Relaxed structures: In2Ga2SSe3

Biaxial strain was applied to In2Ga2SSe3 in the (0001) plane. Positive strain is tensile. The atoms and the rest of the lattice relaxed, so that the only stress is the imposed one.

In2Ga2SSe3 (P3m1), -2.4% biaxial strain in the (0001) plane, relaxed in PBE+D3(BJ) (VASP):
{"group": "P3m1", "cell": {"a": 3.758, "c": 16.484}, "sites": [["Ga", "1c", "2/3", "1/3", 0.1802], ["Ga", "1c", "2/3", "1/3", 0.3288], ["In", "1a", 0, 0, 0.6639], ["In", "1a", 0, 0, 0.8322], ["S", "1a", 0, 0, 0.3901], ["Se", "1a", 0, 0, 0.1084], ["Se", "1c", "2/3", "1/3", 0.5766], ["Se", "1c", "2/3", "1/3", 0.9198]]}

In2Ga2SSe3 (P3m1), -1.2% biaxial strain in the (0001) plane, relaxed in PBE+D3(BJ) (VASP):
{"group": "P3m1", "cell": {"a": 3.804, "c": 16.38}, "sites": [["Ga", "1c", "2/3", "1/3", 0.1797], ["Ga", "1c", "2/3", "1/3", 0.3293], ["In", "1a", 0, 0, 0.6633], ["In", "1a", 0, 0, 0.8329], ["S", "1a", 0, 0, 0.3896], ["Se", "1a", 0, 0, 0.1087], ["Se", "1c", "2/3", "1/3", 0.5771], ["Se", "1c", "2/3", "1/3", 0.9194]]}

In2Ga2SSe3 (P3m1), +1.2% biaxial strain in the (0001) plane, relaxed in PBE+D3(BJ) (VASP):
{"group": "P3m1", "cell": {"a": 3.897, "c": 16.144}, "sites": [["Ga", "1c", "2/3", "1/3", 0.1788], ["Ga", "1c", "2/3", "1/3", 0.331], ["In", "1a", 0, 0, 0.6616], ["In", "1a", 0, 0, 0.834], ["S", "1a", 0, 0, 0.389], ["Se", "1a", 0, 0, 0.1096], ["Se", "1c", "2/3", "1/3", 0.5773], ["Se", "1c", "2/3", "1/3", 0.9187]]}

In2Ga2SSe3 (P3m1), +2.4% biaxial strain in the (0001) plane, relaxed in PBE+D3(BJ) (VASP):
{"group": "P3m1", "cell": {"a": 3.943, "c": 16.016}, "sites": [["Ga", "1c", "2/3", "1/3", 0.1782], ["Ga", "1c", "2/3", "1/3", 0.3318], ["In", "1a", 0, 0, 0.6608], ["In", "1a", 0, 0, 0.8348], ["S", "1a", 0, 0, 0.3886], ["Se", "1a", 0, 0, 0.1097], ["Se", "1c", "2/3", "1/3", 0.5776], ["Se", "1c", "2/3", "1/3", 0.9185]]}

In2Ga2SSe3 (P3m1), +2.4% biaxial strain in the (0001) plane, other dimensions held, relaxed in PBE+D3(BJ) (VASP):
{"group": "P3m1", "cell": {"a": 3.943, "c": 16.261}, "sites": [["Ga", "1c", "2/3", "1/3", 0.1789], ["Ga", "1c", "2/3", "1/3", 0.3305], ["In", "1a", 0, 0, 0.6621], ["In", "1a", 0, 0, 0.8339], ["S", "1a", 0, 0, 0.3869], ["Se", "1a", 0, 0, 0.1112], ["Se", "1c", "2/3", "1/3", 0.5798], ["Se", "1c", "2/3", "1/3", 0.9166]]}
